Hexagonal Au2PdSn from first principles

This crystal was derived from Au2AgSn (P-6m2; itself made from AuSn by substitution) by replacing Ag by Pd.

How was it computed?
VASP relaxed the cell in r2SCAN, with PBE PAW potentials (Pd, Sn_d, Au), a 450 eV cutoff, Gaussian smearing of 0.1 eV. A copy was also relaxed with PBEsol (VASP), the machine-learned potential MACE-MPA-0 and AM05 (Quantum ESPRESSO).

Computing times, on virtual CPUs of a shared server
Method | k-points | One run
r2SCAN (VASP) | 11×11×7 | not given
r2SCAN (GPAW) | 11×11×7 | 6.4 min on 2 CPUs
PBEsol (VASP) | 11×11×7 | not given
AM05 (Quantum ESPRESSO) | 11×11×7 | not given
MS2 (GPAW) | 11×11×7 | 5.6 min on 2 CPUs
MACE-MPA-0 | n/a | under 1 s on 1 CPU
One run is the wall time to compute the 4-atom cell from scratch, at fixed geometry with those k-points, plus any analysis of its bands, orbitals and charges, which differs between methods.

A machine-learned potential finds that this structure, once disturbed, distorts and gains at least 100 meV per atom. The density of states is a broadened average over interpolated bands, and can be 20% or more from the value at the Fermi level itself. The Fermi velocity is from interpolated bands, which at times puts it 10 to 20% too low.

Where are the atoms?
data_Au2PdSn
_symmetry_space_group_name_H-M 'P-6m2'
_symmetry_Int_Tables_number 187
_cell_length_a 4.139
_cell_length_b 4.139
_cell_length_c 5.597
_cell_angle_alpha 90
_cell_angle_beta 90
_cell_angle_gamma 120
loop_
_atom_site_label
_atom_site_fract_x
_atom_site_fract_y
_atom_site_fract_z
Pd1 0.6667 0.3333 0.5
Sn1 0.3333 0.6667 0
Au1 0 0 0.2551

What does the calculation predict?
Property | r2SCAN | PBEsol | MACE-MPA-0 | AM05
Formation energy (eV/atom) | −0.009 | −0.005 | −0.015 | 0.017
Volume per atom (Å³) | 20.76 | 20.22 | 21.82 | 20.23
Density of states at E_F (states/eV per atom) | 0.43 | 0.47 | n/a | 0.47
Highest phonon at Γ (cm⁻¹) | n/a | 172 | 151 | n/a
Mean Fermi velocity (10⁵ m/s) | 7.7 | 7.0 | n/a | 6.9

It has no band gap in r2SCAN.

What is known of its stability?
At 0 K, PBEsol finds it unstable against strain.